Relaxed structures: CdIn2S2Se2

In CdIn2S2Se2, one S atom in 10 was replaced by Cl or Te. All runs used one cell of 35 atoms, in which the atoms and the lattice relaxed.

CdIn2S2Se2 (C2), relaxed in r2SCAN+D3(BJ):
{"group": "C2", "cell": {"a": 8.125, "b": 11.298, "c": 5.759, "beta": 134.15}, "sites": [["Cd", "2a", 0, 0.0013, 0], ["In", "2a", 0, 0.4981, 0], ["In", "2b", 0, 0.7437, 0.5], ["S", "4c", 0.2487, 0.1302, 0.9843], ["Se", "4c", 0.2218, 0.3582, 0.4945]]}

CdIn2S2Se2 (C2), relaxed in r2SCAN50:
{"group": "C2", "cell": {"a": 8.151, "b": 11.278, "c": 5.784, "beta": 134.05}, "sites": [["Cd", "2a", 0, 0.0011, 0], ["In", "2a", 0, 0.4981, 0], ["In", "2b", 0, 0.7433, 0.5], ["S", "4c", 0.2426, 0.6274, 0.0006], ["Se", "4c", 0.2281, 0.3612, 0.4918]]}

Cl substituting for S in CdIn2S2Se2 (C2), 1 in 10, relaxed in r2SCAN:
35
Lattice="8.2896 5.7297 4.184 8.2978 -5.7405 4.1827 4.0066 5.7313 -8.3943" pbc="T T T"
Se 4.207 4.117 -6.377
Se 7.979 4.138 -6.338
S 10.308 7.19 -4.266
S 10.165 1.503 -4.175
Cd 8.209 5.74 -4.214
In 12.283 5.676 -4.195
In 6.173 2.775 -2.099
In 14.405 2.802 -2.123
Se 8.39 4.133 -2.081
Se 12.154 4.102 -2.114
In 10.27 8.5 -2.14
In 12.561 -0.162 -0.061
In 16.468 5.729 -0.062
Cd 8.026 -0.154 -0.017
In 4.11 0.016 0.008
S 2.106 1.494 -0.035
S 14.4 1.486 0.014
In 8.232 5.744 -0.04
Cd 12.349 5.757 -0.029
S 10.244 7.217 -0.002
S 14.461 7.206 -0.045
Cl 10.361 1.339 0.145
S 6.127 1.498 0.053
Se 12.23 -1.632 2.047
Se 16.342 4.111 1.987
Se 8.039 4.165 2.039
In 6.193 -2.948 2.079
Se 8.448 -1.632 2.117
Se 12.556 4.155 2.112
In 10.289 2.933 2.288
Cd 8.266 -5.657 4.144
S 14.525 1.49 4.126
Cd 12.447 0.002 4.155
S 10.304 1.409 4.24
Se 12.63 -1.599 6.284

Cl substituting for S in CdIn2S2Se2 (C2), 1 in 10, relaxed in PBEsol:
35
Lattice="8.1478 5.6768 4.1227 8.1549 -5.6878 4.1237 3.9375 5.6806 -8.2731" pbc="T T T"
Se 4.197 4.048 -6.297
Se 7.781 4.077 -6.238
S 10.119 7.156 -4.259
Cd 8.061 5.69 -4.156
S 10.003 1.519 -4.064
In 12.071 5.626 -4.139
In 6.069 2.753 -2.072
In 14.155 2.783 -2.096
Se 11.885 4.044 -2.076
Se 8.305 4.075 -2.066
In 10.092 8.425 -2.111
In 12.347 -0.165 -0.055
S 2.062 1.51 -0.089
In 16.187 5.675 -0.063
S 14.203 7.173 -0.101
Cd 7.889 -0.157 -0.015
In 4.045 0.016 0.007
In 8.089 5.69 -0.039
Cd 12.138 5.702 -0.028
S 10.078 7.181 0.048
Cl 10.17 1.338 0.116
S 6.04 1.517 0.101
S 14.154 1.506 0.064
Se 11.958 -1.644 2.031
Se 15.992 4.04 1.96
Se 7.837 4.097 2.017
In 6.087 -2.918 2.051
Se 8.365 -1.646 2.077
Se 12.407 4.09 2.07
In 10.116 2.916 2.266
S 14.263 1.506 4.016
Cd 8.126 -5.614 4.086
Cd 12.23 -0.001 4.097
S 10.135 1.428 4.247
Se 12.477 -1.615 6.183

Cl substituting for S in CdIn2S2Se2 (C2), 1 in 10, relaxed in r2SCAN+D3(BJ):
35
Lattice="8.2181 5.6886 4.1383 8.2277 -5.6982 4.1325 3.9741 5.6859 -8.3007" pbc="T T T"
Se 4.204 4.061 -6.314
Se 7.886 4.087 -6.267
S 10.221 7.147 -4.253
Cd 8.136 5.695 -4.166
S 10.081 1.507 -4.097
In 12.179 5.626 -4.147
In 6.12 2.755 -2.076
In 14.284 2.781 -2.098
Se 12.021 4.046 -2.085
Se 8.347 4.083 -2.057
In 10.184 8.438 -2.122
In 12.447 -0.161 -0.068
S 2.09 1.501 -0.062
In 16.328 5.687 -0.063
S 14.336 7.171 -0.078
Cd 7.972 -0.146 -0.018
In 4.08 0.017 0.007
S 14.275 1.486 0.046
In 8.16 5.705 -0.039
Cd 12.244 5.715 -0.029
S 10.158 7.18 0.025
Cl 10.266 1.35 0.096
S 6.083 1.503 0.084
Se 12.097 -1.64 2.022
Se 7.941 4.122 2.02
Se 16.176 4.062 1.964
In 6.141 -2.924 2.054
Se 8.406 -1.64 2.091
Se 12.477 4.106 2.086
In 10.199 2.911 2.262
S 14.398 1.498 4.046
Cd 8.198 -5.612 4.096
Cd 12.34 0.001 4.103
S 10.216 1.409 4.229
Se 12.551 -1.604 6.212

Cl substituting for S in CdIn2S2Se2 (C2), 1 in 10, relaxed in HSE06:
35
Lattice="8.323 5.7453 4.2103 8.3329 -5.7567 4.2064 4.0259 5.7447 -8.4505" pbc="T T T"
Se 4.206 4.133 -6.421
Se 8.042 4.162 -6.384
S 10.362 7.19 -4.265
S 10.202 1.49 -4.235
In 12.343 5.693 -4.232
Cd 8.251 5.751 -4.245
In 10.319 8.519 -2.161
In 6.204 2.779 -2.106
In 14.471 2.808 -2.139
Se 12.241 4.136 -2.14
Se 8.4 4.163 -2.09
In 12.616 -0.164 -0.074
In 16.538 5.739 -0.062
Cd 8.055 -0.168 -0.026
In 4.12 0.018 0.011
S 2.113 1.484 0.003
S 6.149 1.477 0.022
S 14.47 1.47 -0.027
In 8.266 5.763 -0.042
Cd 12.402 5.77 -0.031
S 10.285 7.219 -0.042
S 14.528 7.203 -0.005
Cl 10.399 1.331 0.179
Se 16.439 4.128 1.991
Se 8.09 4.206 2.05
In 6.217 -2.96 2.094
Se 8.453 -1.624 2.133
Se 12.317 -1.625 2.053
Se 12.569 4.187 2.132
In 10.319 2.941 2.286
Cd 8.298 -5.673 4.177
Cd 12.499 0.002 4.172
S 10.345 1.401 4.219
S 14.591 1.479 4.184
Se 12.655 -1.579 6.325

Te substituting for S in CdIn2S2Se2 (C2), 1 in 10, relaxed in r2SCAN:
35
Lattice="8.294 5.7401 4.1802 8.3024 -5.7319 4.1524 4.0191 5.7127 -8.3674" pbc="T T T"
Se 4.269 4.025 -6.297
Se 7.989 4.111 -6.291
Cd 12.303 0.017 -4.164
S 10.174 1.443 -4.151
Cd 8.241 5.751 -4.21
S 10.343 7.191 -4.245
In 6.178 2.76 -2.052
In 14.418 2.791 -2.099
Se 8.351 4.185 -2.054
Se 12.224 4.183 -2.135
In 10.295 8.503 -2.118
Te 10.32 1.577 -0.35
In 12.482 -0.135 -0.064
Cd 8.119 -0.143 -0.038
In 4.085 0.003 0.025
S 14.423 1.431 -0.011
S 2.089 1.487 0.002
In 16.481 5.679 -0.017
In 8.232 5.752 0.023
Cd 12.373 5.772 0.008
S 10.254 7.208 0.013
S 14.504 7.194 0.002
S 6.111 1.442 0.063
Se 12.253 -1.641 2.041
Se 16.321 4.023 1.985
In 6.184 -2.956 2.098
Se 8.428 -1.649 2.12
In 10.311 2.862 2.116
Se 8.079 4.197 2.1
Se 12.551 4.182 2.142
In 8.326 0.001 4.138
Cd 12.437 0.016 4.125
S 14.528 1.494 4.144
S 10.331 1.47 4.179
Se 12.621 -1.58 6.263

Te substituting for S in CdIn2S2Se2 (C2), 1 in 10, relaxed in PBEsol:
35
Lattice="8.159 5.6875 4.1186 8.1676 -5.6806 4.0922 3.9529 5.6614 -8.2443" pbc="T T T"
Se 4.259 3.958 -6.212
Se 7.801 4.044 -6.185
S 10.163 7.157 -4.232
Cd 12.105 0.004 -4.099
Cd 8.105 5.698 -4.149
S 10.021 1.453 -4.033
In 14.182 2.767 -2.067
Se 11.965 4.119 -2.096
In 10.125 8.431 -2.086
In 6.072 2.737 -2.019
Se 8.272 4.118 -2.032
Te 10.144 1.592 -0.411
In 12.274 -0.134 -0.063
Cd 7.989 -0.137 -0.041
In 4.017 -0.002 0.026
S 14.195 1.446 0.043
S 2.042 1.499 -0.047
In 16.211 5.624 -0.011
In 8.1 5.697 0.026
Cd 12.172 5.717 0.007
S 14.257 7.16 -0.048
S 6.02 1.455 0.114
S 10.098 7.172 0.064
Se 11.993 -1.65 2.024
Se 15.99 3.955 1.969
In 6.088 -2.927 2.072
Se 8.351 -1.656 2.075
In 10.147 2.833 2.074
Se 7.89 4.124 2.078
Se 12.407 4.116 2.098
S 14.284 1.508 4.037
In 8.193 0.005 4.075
Cd 12.235 0.014 4.067
S 10.177 1.49 4.165
Se 12.473 -1.593 6.163

Te substituting for S in CdIn2S2Se2 (C2), 1 in 10, relaxed in r2SCAN+D3(BJ):
35
Lattice="8.229 5.6958 4.1356 8.2371 -5.6917 4.1141 3.9873 5.6751 -8.2865" pbc="T T T"
Se 4.267 3.98 -6.24
Se 7.899 4.069 -6.228
Cd 8.175 5.722 -4.175
S 10.262 7.161 -4.238
Cd 12.207 0.018 -4.12
S 10.095 1.448 -4.084
In 14.3 2.777 -2.078
Se 12.101 4.145 -2.117
In 10.216 8.448 -2.103
In 6.133 2.742 -2.028
Se 8.309 4.148 -2.043
Te 10.235 1.565 -0.369
In 12.386 -0.141 -0.058
Cd 8.05 -0.149 -0.035
In 4.052 0.003 0.024
S 14.305 1.44 0.02
S 2.07 1.491 -0.027
In 16.351 5.636 -0.018
In 8.17 5.713 0.021
Cd 12.276 5.735 0.006
S 10.175 7.177 0.038
S 14.39 7.159 -0.028
S 6.066 1.446 0.094
Se 12.131 -1.654 2.026
Se 16.163 3.972 1.963
In 6.133 -2.933 2.079
Se 8.387 -1.66 2.099
In 10.234 2.839 2.095
Se 7.994 4.147 2.076
Se 12.48 4.134 2.113
In 8.262 0.004 4.092
Cd 12.339 0.011 4.084
S 14.411 1.496 4.072
S 10.255 1.474 4.169
Se 12.546 -1.59 6.199

Te substituting for S in CdIn2S2Se2 (C2), 1 in 10, relaxed in HSE06:
35
Lattice="8.3194 5.7548 4.2045 8.328 -5.7415 4.1694 4.0318 5.7195 -8.406" pbc="T T T"
Se 4.259 4.047 -6.319
Se 8.038 4.128 -6.322
Cd 12.344 0.011 -4.19
S 10.206 1.428 -4.196
Cd 8.268 5.748 -4.22
S 10.376 7.185 -4.226
In 6.192 2.765 -2.066
In 14.467 2.792 -2.11
Se 12.285 4.194 -2.144
In 10.327 8.518 -2.121
Se 8.357 4.194 -2.05
Te 10.358 1.588 -0.339
In 12.518 -0.125 -0.07
Cd 8.151 -0.13 -0.042
In 4.098 0.001 0.025
S 6.123 1.432 0.031
S 14.472 1.418 -0.039
S 2.101 1.477 0.03
In 16.532 5.694 -0.014
In 8.256 5.761 0.025
Cd 12.412 5.776 0.01
S 10.282 7.203 -0.011
S 14.548 7.193 0.033
Se 12.314 -1.62 2.042
Se 16.397 4.053 1.998
In 6.206 -2.962 2.108
Se 8.429 -1.629 2.131
In 10.339 2.87 2.124
Se 8.123 4.219 2.109
Se 12.563 4.203 2.162
Cd 12.474 0.021 4.146
In 8.347 0 4.164
S 10.354 1.459 4.167
S 14.577 1.485 4.195
Se 12.636 -1.561 6.299

Te substituting for S in CdIn2S2Se2 (C2), 1 in 10, relaxed in r2SCAN50:
35
Lattice="8.2587 5.6849 4.1631 8.267 -5.676 4.1345 4.0005 5.6568 -8.3288" pbc="T T T"
Se 4.216 4.004 -6.258
Se 7.988 4.086 -6.27
S 10.122 1.413 -4.16
Cd 8.204 5.692 -4.185
S 10.305 7.104 -4.189
Cd 12.25 0.019 -4.147
In 14.356 2.764 -2.089
Se 12.207 4.156 -2.131
In 10.252 8.42 -2.107
In 6.153 2.733 -2.043
Se 8.282 4.158 -2.032
Te 10.284 1.549 -0.314
In 12.428 -0.131 -0.063
Cd 8.086 -0.142 -0.037
In 4.069 0.002 0.025
S 6.076 1.412 0.029
S 14.354 1.402 -0.042
S 2.091 1.458 0.034
In 16.411 5.626 -0.015
In 8.197 5.697 0.023
Cd 12.319 5.714 0.009
S 10.201 7.121 -0.019
S 14.448 7.107 0.038
Se 12.237 -1.608 2.023
Se 16.288 4.002 1.971
In 6.156 -2.929 2.092
Se 8.355 -1.617 2.121
In 10.264 2.835 2.107
Se 8.078 4.173 2.082
Se 12.459 4.155 2.142
In 8.287 0 4.122
Cd 12.382 0.019 4.108
S 10.274 1.439 4.126
S 14.473 1.464 4.163
Se 12.531 -1.546 6.245
